Relaxed structures: Mg2Si

In Mg2Si, one Mg atom in 16 was replaced by Fe, Ge or Se. All runs used one cell of 24 atoms, in which the atoms and the lattice relaxed.

Ge substituting for Mg in Mg2Si (Fm-3m), 1 in 16, relaxed in PBEsol (GPAW):
{"group": "F-43m", "cell": {"a": 12.621}, "sites": [["Ge", "4a", 0, 0, 0], ["Mg", "4b", 0, 0, 0.5], ["Mg", "4c", 0.25, 0.25, 0.25], ["Mg", "4d", 0.25, 0.25, 0.75], ["Mg", "24f", 0, 0, 0.2508], ["Mg", "24g", 0.0007, 0.25, 0.75], ["Si", "16e", 0.123, 0.123, 0.123], ["Si", "16e", 0.125, 0.125, 0.625]]}

Ge substituting for Mg in Mg2Si (Fm-3m), 1 in 16, relaxed in r2SCAN (VASP):
{"group": "F-43m", "cell": {"a": 12.649}, "sites": [["Ge", "4a", 0, 0, 0], ["Mg", "4b", 0, 0, 0.5], ["Mg", "4c", 0.25, 0.25, 0.25], ["Mg", "4d", 0.25, 0.25, 0.75], ["Mg", "24f", 0, 0, 0.2499], ["Mg", "24g", 0.0004, 0.25, 0.75], ["Si", "16e", 0.1239, 0.1239, 0.1239], ["Si", "16e", 0.125, 0.125, 0.625]]}

Se substituting for Mg in Mg2Si (Fm-3m), 1 in 16, relaxed in PBEsol (GPAW):
24
Lattice="-0.0567 6.3726 6.3729 6.3162 0 6.3162 6.3159 6.3156 0.0003" pbc="T T T"
Se 1.919 1.232 1.229
Mg 4.681 4.784 1.641
Si 6.291 3.174 3.173
Si 9.464 6.317 3.21
Mg 7.823 7.957 4.681
Mg 4.681 1.643 4.782
Mg 1.503 4.785 4.783
Mg 4.668 4.797 4.795
Mg 7.822 4.784 4.782
Mg 4.68 7.962 4.784
Si 9.464 3.212 6.316
Si 12.569 6.317 6.316
Si 6.256 6.361 6.36
Si 9.42 9.525 6.36
Mg 7.876 7.905 7.904
Mg 4.72 7.951 7.949
Mg 7.83 11.061 7.949
Mg 7.824 4.682 7.956
Mg 4.68 4.785 7.961
Mg 11.099 7.957 7.956
Si 9.42 6.361 9.524
Si 12.531 9.566 9.565
Mg 7.83 7.951 11.06
Mg 11.023 11.074 11.073
